Tetragonal MnFe3Ni12 from first principles

The starting structure is that of Ni3Fe (Pm-3m), with 1/4 of the Fe replaced by Mn in one ordered arrangement.

We optimised the atoms and lattice with plane-wave PBEsol, keeping the symmetry. We then ran r2SCAN on the result. For comparison we relaxed it with the machine-learned potential SevenNet-0.

Computing times, on virtual CPUs of a shared Intel Xeon (Granite Rapids) server
Method | k-points | One run
PBEsol | 10×10×3 | 2.3 min on 8 CPUs
r2SCAN | 10×10×3 | 1.9 min on 8 CPUs
SevenNet-0 | n/a | under 1 s on 1 CPU
One run is the wall time to compute the 16-atom cell from scratch, at fixed geometry with those k-points, plus any analysis of its bands, orbitals and charges, which differs between methods.

The density of states is a broadened average over interpolated bands, and can be 20% or more from the value at the Fermi level itself. The formation energy's elemental references include antiferromagnetic fcc Mn. The spins were started parallel, and another order may lie lower.

data_MnFe3Ni12
_symmetry_space_group_name_H-M 'P4/mmm'
_symmetry_Int_Tables_number 123
_cell_length_a 3.495
_cell_length_b 3.495
_cell_length_c 13.973
_cell_angle_alpha 90
_cell_angle_beta 90
_cell_angle_gamma 90
loop_
_atom_site_label
_atom_site_fract_x
_atom_site_fract_y
_atom_site_fract_z
Mn1 0 0 0
Fe1 0 0 0.2503
Fe2 0 0 0.5
Ni1 0 0.5 0.1275
Ni2 0.5 0.5 0
Ni3 0 0.5 0.3756
Ni4 0.5 0.5 0.2514
Ni5 0.5 0.5 0.5

At 0 K, SevenNet-0 finds no imaginary vibration in a supercell of 64 atoms.

Property | PBEsol | SevenNet-0 | r2SCAN
Formation energy (eV/atom) | −0.087 | −0.039 | n/a
Spin moment per atom (μB) | 1.20 | n/a | 1.34
Volume per atom (Å³) | 10.67 | 11.10 | n/a
Bulk modulus (GPa) | n/a | 176 | n/a
Density of states within 0.4 eV of E_F (states/eV per atom) | 0.84 | n/a | 0.53

It has no band gap in PBEsol, and the states at the Fermi level are mainly Ni d.